Relaxed structures: Cr2Te3

In Cr2Te3, every Cr atom was replaced by V or Co. Each began in the structure of Cr2Te3, and the atoms and the lattice relaxed within its symmetry.

Cr2Te3 (R-3), spin-polarized, relaxed in PBE (VASP):
{"group": "R-3", "cell": {"a": 6.892, "c": 18.455}, "sites": [["Cr", "3a", 0, 0, 0], ["Cr", "3b", 0, 0, 0.5], ["Cr", "6c", 0, 0, 0.3281], ["Te", "18f", 0.0015, 0.6621, 0.252]]}

Cr2Te3 (R-3), spin-polarized, relaxed in PBE+D2 (Quantum ESPRESSO):
{"group": "R-3", "cell": {"a": 6.803, "c": 18.534}, "sites": [["Cr", "3a", 0, 0, 0], ["Cr", "3b", 0, 0, 0.5], ["Cr", "6c", 0, 0, 0.3295], ["Te", "18f", 0.0003, 0.6695, 0.083]]}

Cr2Te3 (R-3), spin-polarized, relaxed in LDA (SIESTA):
{"group": "R-3", "cell": {"a": 6.67, "c": 17.823}, "sites": [["Cr", "3a", 0, 0, 0], ["Cr", "3b", 0, 0, 0.5], ["Cr", "6c", 0, 0, 0.3306], ["Te", "18f", 0.0023, 0.3382, 0.5822]]}

V2Te3 (R-3), spin-polarized, unstable to distortion according to a learned potential, relaxed in LDA (SIESTA):
{"group": "R-3", "cell": {"a": 6.605, "c": 17.847}, "sites": [["Te", "18f", 0.0039, 0.3461, 0.4202], ["V", "3a", 0, 0, 0], ["V", "3b", 0, 0, 0.5], ["V", "6c", 0, 0, 0.3381]]}

Co2Te3 (R-3), spin-polarized, relaxed in PBE+D2 (Quantum ESPRESSO):
{"group": "R-3", "cell": {"a": 6.656, "c": 16.084}, "sites": [["Co", "3a", 0, 0, 0], ["Co", "3b", 0, 0, 0.5], ["Co", "6c", 0, 0, 0.3306], ["Te", "18f", 0.0013, 0.6645, 0.5855]]}

Co2Te3 (R-3), spin-polarized, relaxed in LDA (SIESTA) (doubtful):
{"group": "R-3", "cell": {"a": 6.525, "c": 15.756}, "sites": [["Co", "3a", 0, 0, 0], ["Co", "3b", 0, 0, 0.5], ["Co", "6c", 0, 0, 0.3313], ["Te", "18f", 0.0011, 0.6637, 0.5849]]}

V2Te3 (R-3), held on the lattice of Cr2Te3, spin-polarized, relaxed in PBE (VASP):
{"group": "R-3", "cell": {"a": 6.892, "c": 18.454}, "sites": [["Te", "18f", 0.0001, 0.6652, 0.4171], ["V", "3a", 0, 0, 0], ["V", "3b", 0, 0, 0.5], ["V", "6c", 0, 0, 0.3328]]}

V2Te3 (R-3), held on the lattice of Cr2Te3, spin-polarized, relaxed in LDA (SIESTA):
{"group": "R-3", "cell": {"a": 6.67, "c": 17.83}, "sites": [["Te", "18f", 0.0038, 0.3446, 0.4197], ["V", "3a", 0, 0, 0], ["V", "3b", 0, 0, 0.5], ["V", "6c", 0, 0, 0.3378]]}
